Relaxed structures: CaH2O2

In CaH2O2, one O atom in 12 was replaced by N or P. All runs used one cell of 30 atoms, in which the atoms and the lattice relaxed.

N substituting for O in CaH2O2 (P-3m1), 1 in 12, spin-polarized, relaxed in r2SCAN+D3(BJ) (VASP):
{"group": "P31m", "cell": {"a": 6.198, "c": 9.575}, "sites": [["Ca", "3c", 0, 0.6631, 0.4957], ["Ca", "3c", 0, 0.6667, 0.0002], ["H", "1a", 0, 0, 0.2221], ["H", "1a", 0, 0, 0.74], ["H", "2b", "1/3", "2/3", 0.2217], ["H", "2b", "1/3", "2/3", 0.7171], ["H", "3c", 0, 0.3259, 0.7807], ["H", "3c", 0, 0.33, 0.2758], ["N", "1a", 0, 0, 0.6331], ["O", "1a", 0, 0, 0.1213], ["O", "2b", "1/3", "2/3", 0.1209], ["O", "2b", "1/3", "2/3", 0.6162], ["O", "3c", 0, 0.3319, 0.3767], ["O", "3c", 0, 0.3358, 0.8815]]}

N substituting for O in CaH2O2 (P-3m1), 1 in 12, spin-polarized, relaxed in PBE+D3(BJ) (VASP):
{"group": "P31m", "cell": {"a": 6.225, "c": 9.581}, "sites": [["Ca", "3c", 0, 0.6634, 0.4962], ["Ca", "3c", 0, 0.6666, 0.9999], ["H", "1a", 0, 0, 0.2223], ["H", "1a", 0, 0, 0.7398], ["H", "2b", "1/3", "2/3", 0.2219], ["H", "2b", "1/3", "2/3", 0.7179], ["H", "3c", 0, 0.3248, 0.78], ["H", "3c", 0, 0.3303, 0.2757], ["N", "1a", 0, 0, 0.6323], ["O", "1a", 0, 0, 0.1207], ["O", "2b", "1/3", "2/3", 0.1204], ["O", "2b", "1/3", "2/3", 0.6163], ["O", "3c", 0, 0.3322, 0.3774], ["O", "3c", 0, 0.3356, 0.8814]]}

P substituting for O in CaH2O2 (P-3m1), 1 in 12, spin-polarized, relaxed in r2SCAN+D3(BJ) (VASP):
{"group": "P31m", "cell": {"a": 6.281, "c": 10.406}, "sites": [["Ca", "3c", 0, 0.6487, 0.4667], ["Ca", "3c", 0, 0.6662, 0.0155], ["H", "1a", 0, 0, 0.2213], ["H", "1a", 0, 0, 0.7862], ["H", "2b", "1/3", "2/3", 0.2201], ["H", "2b", "1/3", "2/3", 0.6665], ["H", "3c", 0, 0.3141, 0.2699], ["H", "3c", 0, 0.3248, 0.819], ["O", "1a", 0, 0, 0.1286], ["O", "2b", "1/3", "2/3", 0.1275], ["O", "2b", "1/3", "2/3", 0.5739], ["O", "3c", 0, 0.3213, 0.3628], ["O", "3c", 0, 0.3376, 0.9115], ["P", "1a", 0, 0, 0.6516]]}

P substituting for O in CaH2O2 (P-3m1), 1 in 12, spin-polarized, relaxed in PBE+D3(BJ) (VASP):
{"group": "P31m", "cell": {"a": 6.308, "c": 10.298}, "sites": [["Ca", "3c", 0, 0.6477, 0.4698], ["Ca", "3c", 0, 0.6661, 0.0125], ["H", "1a", 0, 0, 0.2213], ["H", "1a", 0, 0, 0.7894], ["H", "2b", "1/3", "2/3", 0.2199], ["H", "2b", "1/3", "2/3", 0.6733], ["H", "3c", 0, 0.3141, 0.2703], ["H", "3c", 0, 0.3224, 0.8133], ["O", "1a", 0, 0, 0.1268], ["O", "2b", "1/3", "2/3", 0.1256], ["O", "2b", "1/3", "2/3", 0.579], ["O", "3c", 0, 0.3213, 0.365], ["O", "3c", 0, 0.3385, 0.9074], ["P", "1a", 0, 0, 0.6522]]}
